Relaxed structures: La2Te2S

In La2Te2S, a fraction x of the Te atoms was replaced by Se. Every composition used one cell of 10 atoms with 4 of these sites, and the atoms and the lattice relaxed.

La2Te2S (started in R-3m), relaxed in LDA (CP2K):
{"group": "C2/m", "cell": {"a": 7.592, "b": 4.384, "c": 10.295, "beta": 104.22}, "sites": [["La", "4i", 0.1094, 0.5, 0.8277], ["S", "2a", 0, 0, 0], ["Te", "4i", 0.2184, 0, 0.6547]]}

La4Te3SeS2 (Pm), relaxed in rVV10 (our DFT code):
{"group": "Pm", "cell": {"a": 7.765, "b": 4.485, "c": 10.372, "beta": 104.19}, "sites": [["La", "1a", 0.3968, 0, 0.1786], ["La", "1a", 0.6112, 0, 0.8252], ["La", "1b", 0.1088, 0.5, 0.8287], ["La", "1b", 0.8888, 0.5, 0.1849], ["S", "1a", 0.0003, 0, 0.0042], ["S", "1b", 0.5015, 0.5, 0.0017], ["Se", "1a", 0.7698, 0, 0.3196], ["Te", "1a", 0.219, 0, 0.6559], ["Te", "1b", 0.2833, 0.5, 0.3498], ["Te", "1b", 0.7207, 0.5, 0.6514]]}

La4Te3SeS2 (Pm), relaxed in HSE06+D3(BJ) (our DFT code):
{"group": "Pm", "cell": {"a": 7.593, "b": 4.387, "c": 10.042, "beta": 104.32}, "sites": [["La", "1a", 0.3973, 0, 0.1798], ["La", "1a", 0.6107, 0, 0.8224], ["La", "1b", 0.1079, 0.5, 0.8272], ["La", "1b", 0.8895, 0.5, 0.1884], ["S", "1a", 0.9995, 0, 0.0048], ["S", "1b", 0.5024, 0.5, 0.0013], ["Se", "1a", 0.7706, 0, 0.3255], ["Te", "1a", 0.2167, 0, 0.6512], ["Te", "1b", 0.2857, 0.5, 0.3538], ["Te", "1b", 0.7197, 0.5, 0.6457]]}

La4Te3SeS2 (Pm), relaxed in LDA (CP2K):
{"group": "Pm", "cell": {"a": 7.563, "b": 4.369, "c": 10.196, "beta": 104.1}, "sites": [["La", "1a", 0.3959, 0, 0.1771], ["La", "1a", 0.6116, 0, 0.8279], ["La", "1b", 0.1093, 0.5, 0.8297], ["La", "1b", 0.8887, 0.5, 0.1824], ["S", "1a", 0.001, 0, 0.0041], ["S", "1b", 0.5008, 0.5, 0.0019], ["Se", "1a", 0.7702, 0, 0.3192], ["Te", "1a", 0.2193, 0, 0.6548], ["Te", "1b", 0.2838, 0.5, 0.3512], ["Te", "1b", 0.7194, 0.5, 0.6518]]}

La2TeSeS (P2/m), relaxed in rVV10 (our DFT code):
{"group": "P2/m", "cell": {"a": 7.714, "b": 4.472, "c": 10.095, "beta": 101.46}, "sites": [["La", "2m", 0.3784, 0, 0.1836], ["La", "2n", 0.1176, 0.5, 0.82], ["S", "1a", 0, 0, 0], ["S", "1e", 0.5, 0.5, 0], ["Se", "2n", 0.2492, 0.5, 0.3196], ["Te", "2m", 0.2384, 0, 0.642]]}

La2TeSeS (P2/m), relaxed in SCAN+rVV10 (VASP):
{"group": "P2/m", "cell": {"a": 7.674, "b": 4.443, "c": 10.12, "beta": 101.33}, "sites": [["La", "2m", 0.3781, 0, 0.1821], ["La", "2n", 0.1172, 0.5, 0.8205], ["S", "1a", 0, 0, 0], ["S", "1e", 0.5, 0.5, 0], ["Se", "2n", 0.2477, 0.5, 0.3131], ["Te", "2m", 0.2404, 0, 0.6471]]}

La2TeSeS (P2/m), relaxed in HSE06+D3(BJ) (our DFT code):
{"group": "P2/m", "cell": {"a": 7.554, "b": 4.382, "c": 9.807, "beta": 102.15}, "sites": [["La", "2m", 0.3815, 0, 0.1859], ["La", "2n", 0.1147, 0.5, 0.8184], ["S", "1a", 0, 0, 0], ["S", "1e", 0.5, 0.5, 0], ["Se", "2n", 0.2547, 0.5, 0.3239], ["Te", "2m", 0.2324, 0, 0.6383]]}

La2TeSeS (P2/m), relaxed in LDA (CP2K):
{"group": "P2/m", "cell": {"a": 7.526, "b": 4.355, "c": 9.927, "beta": 101.17}, "sites": [["La", "2m", 0.3773, 0, 0.1816], ["La", "2n", 0.1187, 0.5, 0.8221], ["S", "1a", 0, 0, 0], ["S", "1e", 0.5, 0.5, 0], ["Se", "2n", 0.2475, 0.5, 0.3198], ["Te", "2m", 0.2401, 0, 0.6423]]}

La4TeSe3S2 (Pm), relaxed in rVV10 (our DFT code):
{"group": "Pm", "cell": {"a": 7.693, "b": 4.445, "c": 10.015, "beta": 104.46}, "sites": [["La", "1a", 0.3966, 0, 0.1894], ["La", "1a", 0.6112, 0, 0.8148], ["La", "1b", 0.1038, 0.5, 0.821], ["La", "1b", 0.8947, 0.5, 0.1934], ["S", "1a", 0.0003, 0, 0.0045], ["S", "1b", 0.5019, 0.5, 0.0019], ["Se", "1a", 0.774, 0, 0.3346], ["Se", "1b", 0.2755, 0.5, 0.3294], ["Se", "1b", 0.728, 0.5, 0.6714], ["Te", "1a", 0.214, 0, 0.6396]]}

La4TeSe3S2 (Pm), relaxed in HSE06+D3(BJ) (our DFT code):
{"group": "Pm", "cell": {"a": 7.546, "b": 4.36, "c": 9.689, "beta": 104.63}, "sites": [["La", "1a", 0.3974, 0, 0.1906], ["La", "1a", 0.6109, 0, 0.8115], ["La", "1b", 0.1032, 0.5, 0.8203], ["La", "1b", 0.8952, 0.5, 0.1968], ["S", "1a", 0.9991, 0, 0.0051], ["S", "1b", 0.5031, 0.5, 0.0015], ["Se", "1a", 0.7741, 0, 0.3392], ["Se", "1b", 0.2773, 0.5, 0.3321], ["Se", "1b", 0.7276, 0.5, 0.6661], ["Te", "1a", 0.212, 0, 0.6367]]}

La4TeSe3S2 (Pm), relaxed in LDA (CP2K):
{"group": "Pm", "cell": {"a": 7.501, "b": 4.334, "c": 9.876, "beta": 104.21}, "sites": [["La", "1a", 0.3954, 0, 0.1879], ["La", "1a", 0.6118, 0, 0.8177], ["La", "1b", 0.1052, 0.5, 0.8226], ["La", "1b", 0.8933, 0.5, 0.1895], ["S", "1a", 0.0012, 0, 0.0043], ["S", "1b", 0.5012, 0.5, 0.0024], ["Se", "1a", 0.774, 0, 0.3326], ["Se", "1b", 0.2736, 0.5, 0.3293], ["Se", "1b", 0.7289, 0.5, 0.6736], ["Te", "1a", 0.2153, 0, 0.64]]}

La2Se2S (R-3m), relaxed in r2SCAN+D3(BJ) (our DFT code):
{"group": "R-3m", "cell": {"a": 4.394, "c": 28.482}, "sites": [["La", "6c", 0, 0, 0.3969], ["S", "3a", 0, 0, 0], ["Se", "6c", 0, 0, 0.2224]]}

La2Se2S (started in R-3m), relaxed in rVV10 (our DFT code):
{"group": "C2/m", "cell": {"a": 7.654, "b": 4.42, "c": 9.815, "beta": 105.06}, "sites": [["La", "4i", 0.1025, 0.5, 0.8075], ["S", "2a", 0, 0, 0], ["Se", "4i", 0.2203, 0, 0.6609]]}

La2Se2S (started in R-3m), relaxed in SCAN+rVV10 (VASP):
{"group": "C2/m", "cell": {"a": 7.597, "b": 4.386, "c": 9.866, "beta": 104.93}, "sites": [["La", "4i", 0.103, 0.5, 0.8093], ["S", "2a", 0, 0, 0], ["Se", "4i", 0.2221, 0, 0.6673]]}

La2Se2S (R-3m), relaxed in HSE06+D3(BJ) (our DFT code):
{"group": "R-3m", "cell": {"a": 4.338, "c": 27.544}, "sites": [["La", "6c", 0, 0, 0.3981], ["S", "3a", 0, 0, 0], ["Se", "6c", 0, 0, 0.2193]]}

La2Se2S (started in R-3m), relaxed in LDA (CP2K):
{"group": "C2/m", "cell": {"a": 7.467, "b": 4.312, "c": 9.678, "beta": 104.92}, "sites": [["La", "4i", 0.1032, 0.5, 0.8098], ["S", "2a", 0, 0, 0], ["Se", "4i", 0.2206, 0, 0.6621]]}
